Computed properties of MnCo4Al2In (Pmmm)

MnCo4Al2In was built from MnCo4Al3 (Pmmm) by replacing 33.3% of the Al by In in an ordered pattern.

The geometry is from r2SCAN (500 eV cutoff) under symmetry constraints. Values from the hybrid HISS and PBEsol follow a separate relaxation.

Computing times, on virtual CPUs of a shared AMD EPYC server
Method | k-points | One run
r2SCAN | 13×9×5 | 3 min on 1 CPU
PBEsol | 13×9×5 | 94 s on 1 CPU
r2SCAN+rVV10 | 13×9×5 | 86 s on 1 CPU
HISS | 11×7×4 | 83 s on 12 CPUs
HSE06 | 11×7×4 | 92 s on 8 CPUs
PBEsol+DMFT (w2dynamics) | 12×8×4 | not given
One run is the wall time to compute the 8-atom cell from scratch, at fixed geometry with those k-points, plus any analysis of its bands, orbitals and charges, which differs between methods. DMFT's k-points and times are for primitive cells, which can have fewer atoms, and one run covers its bands and all the iterations of its loop.

r2SCAN: This metal's shear constants change too much with the k-mesh or smearing to give. r2SCAN tends to overstate a metal's moments. The formation energy's elemental references include antiferromagnetic fcc Mn. HISS tends to make a metal's bands too wide and its moments too large, so a GGA is often nearer to measurement. HISS is a doubly range-separated hybrid on PBE, with exact exchange only at middle range. The density of states is a broadened average over interpolated bands, and can be 20% or more from the value at the Fermi level itself. Bulk MnCo4Al2In was computed with parallel spins. At its relaxed geometry under PBEsol, the lower of two antiparallel starts ends within 15 meV per magnetic atom, so the true order is left open. That test may not hold for r2SCAN, which finds much larger moments.

The crystal is orthorhombic (Pmmm). Its primitive cell in POSCAR format:
MnCo4Al2In
1.0
2.9985 0 0
0 4.0815 0
0 0 8.1666
In Al Mn Co
1 2 1 4
Direct
0 0 0.5
0 0.5 0.236
0 0.5 0.764
0 0 0
0.5 0.5 0
0.5 0.5 0.5
0.5 0 0.2401
0.5 0 0.7599

At 0 K, the machine-learned potential MACE-MPA-0 finds no imaginary vibration in a supercell of 64 atoms. Its r2SCAN energy of mixing from MnCo4Al3 and MnCo4In3 in the Pmmm structure is +41 meV/atom.

Property | Method and value
Formation energy (eV/atom) | PBEsol gives −0.229
Spin moment per atom (μB) | HISS gives 1.39, PBEsol gives 0.57
Volume per atom (Å³) | PBEsol gives 12.10
Bulk modulus (GPa) | PBEsol gives 185
Density of states within 0.4 eV of E_F (states/eV per atom) | HISS gives 0.30, PBEsol gives 0.65
Shear modulus (GPa) | PBEsol gives 83

Dynamical mean-field theory (PBEsol+DMFT in w2dynamics; U = 7.3 eV and J = 0.88 eV on Co d; U = 6 eV and J = 0.76 eV on Mn d) describes the paramagnet at 600 K. Such results depend on U and J. The paramagnet is a metal whose carriers scatter off the localised d electrons of Mn, so no mass enhancement is given. It has unscreened d moments of up to 3.4 μB.